Computed properties of LiVNI (P-6m2)

LiVNI was built from LiVNCl (P-6m2; itself made from LiNbO2 by substitution) by replacing Cl by I.

Method
VASP relaxed the cell in PBE+D3(BJ), with PBE PAW potentials (Li_sv, N, V_sv, I), a 520 eV cutoff, Gaussian smearing of 0.1 eV.

Computing times, on virtual CPUs of a shared server
Method | k-points | One run
PBE+D3(BJ) (VASP) | 14×14×3 | 95 s on 1 CPU
One run is the wall time to compute the 8-atom cell from scratch, at fixed geometry with those k-points, plus any analysis of its bands, orbitals and charges, which differs between methods.

A machine-learned potential finds that this structure, once disturbed, distorts and gains at least 255 meV per atom. The properties listed below are for a state without spin. A further run found that under PBEsol, which tends to favour moments less than PBE does, a magnetic state lies lower, so the missing moment very likely comes from the set-up. The formation energy's elemental references include the I2 molecule. The density of states is a broadened average over interpolated bands, and can be 20% or more from the value at the Fermi level itself.

Properties
Property | PBE+D3(BJ)
Formation energy (eV/atom) | −0.371
Volume per atom (Å³) | 13.79
Density of states at E_F (states/eV per atom) | 0.79

It has no band gap in PBE+D3(BJ), and the states at the Fermi level are mainly V d.

Structure
The crystal is hexagonal (P-6m2). Its primitive cell in extended XYZ format, in Å:
8
Lattice="3.1543 0 0 -1.5771 2.7317 0 0 0 12.8036" pbc="T T T"
Li 0 0 10.818
Li 0 0 1.985
N 0 1.821 11.644
N 0 1.821 1.159
I 1.577 0.911 4.462
I 1.577 0.911 8.342
V 0 1.821 6.402
V 1.577 0.911 0